Relaxed structures: BiSbTe2

In BiSbTe2, one Sb atom in 9 (site 3 of 3) was replaced by Mo, In or Pb. All runs used one cell of 36 atoms, in which the atoms and the lattice relaxed.

BiSbTe2 (P3m1), relaxed in PBE+D3(BJ) (VASP):
{"group": "P3m1", "cell": {"a": 4.36, "c": 23.545}, "sites": [["Bi", "1a", 0, 0, 0.8762], ["Bi", "1b", "1/3", "2/3", 0.7039], ["Bi", "1c", "2/3", "1/3", 0.2936], ["Sb", "1a", 0, 0, 0.1264], ["Sb", "1b", "1/3", "2/3", 0.4663], ["Sb", "1c", "2/3", "1/3", 0.5314], ["Te", "1a", 0, 0, 0.369], ["Te", "1a", 0, 0, 0.6289], ["Te", "1b", "1/3", "2/3", 0.208], ["Te", "1b", "1/3", "2/3", 0.9509], ["Te", "1c", "2/3", "1/3", 0.0556], ["Te", "1c", "2/3", "1/3", 0.7898]]}

Mo substituting for Sb (site 3 of 3) in BiSbTe2 (P3m1), 1 in 9, spin-polarized, relaxed in PBE+D3(BJ) (VASP):
{"group": "P31m", "cell": {"a": 7.5, "c": 23.39}, "sites": [["Bi", "1a", 0, 0, 0.2994], ["Bi", "2b", "1/3", "2/3", 0.2972], ["Bi", "3c", 0, 0.3321, 0.6993], ["Bi", "3c", 0, 0.6639, 0.8744], ["Mo", "1a", 0, 0, 0.5483], ["Sb", "2b", "1/3", "2/3", 0.529], ["Sb", "3c", 0, 0.2941, 0.4757], ["Sb", "3c", 0, 0.6664, 0.1277], ["Te", "1a", 0, 0, 0.055], ["Te", "1a", 0, 0, 0.7827], ["Te", "2b", "1/3", "2/3", 0.055], ["Te", "2b", "1/3", "2/3", 0.784], ["Te", "3c", 0, 0.3339, 0.9498], ["Te", "3c", 0, 0.3357, 0.2086], ["Te", "3c", 0, 0.6669, 0.3736], ["Te", "3c", 0, 0.6795, 0.619]]}

In substituting for Sb (site 3 of 3) in BiSbTe2 (P3m1), 1 in 9, relaxed in PBE+D3(BJ) (VASP):
{"group": "P31m", "cell": {"a": 7.535, "c": 23.648}, "sites": [["Bi", "1a", 0, 0, 0.7051], ["Bi", "2b", "1/3", "2/3", 0.7059], ["Bi", "3c", 0, 0.3335, 0.1236], ["Bi", "3c", 0, 0.6663, 0.2965], ["In", "1a", 0, 0, 0.4754], ["Sb", "2b", "1/3", "2/3", 0.4677], ["Sb", "3c", 0, 0.3328, 0.873], ["Sb", "3c", 0, 0.6573, 0.5312], ["Te", "1a", 0, 0, 0.2121], ["Te", "1a", 0, 0, 0.9448], ["Te", "2b", "1/3", "2/3", 0.2106], ["Te", "2b", "1/3", "2/3", 0.9443], ["Te", "3c", 0, 0.3271, 0.3724], ["Te", "3c", 0, 0.333, 0.6303], ["Te", "3c", 0, 0.6655, 0.049], ["Te", "3c", 0, 0.6664, 0.7925]]}

Pb substituting for Sb (site 3 of 3) in BiSbTe2 (P3m1), 1 in 9, spin-polarized, relaxed in PBE+D3(BJ) (VASP):
{"group": "P31m", "cell": {"a": 7.534, "c": 23.769}, "sites": [["Bi", "1a", 0, 0, 0.7073], ["Bi", "2b", "1/3", "2/3", 0.7072], ["Bi", "3c", 0, 0.3335, 0.123], ["Bi", "3c", 0, 0.6682, 0.2946], ["Pb", "1a", 0, 0, 0.4673], ["Sb", "2b", "1/3", "2/3", 0.4708], ["Sb", "3c", 0, 0.3334, 0.8738], ["Sb", "3c", 0, 0.658, 0.5341], ["Te", "1a", 0, 0, 0.2098], ["Te", "1a", 0, 0, 0.9448], ["Te", "2b", "1/3", "2/3", 0.2094], ["Te", "2b", "1/3", "2/3", 0.9446], ["Te", "3c", 0, 0.333, 0.3697], ["Te", "3c", 0, 0.3343, 0.632], ["Te", "3c", 0, 0.6664, 0.0487], ["Te", "3c", 0, 0.6673, 0.7931]]}
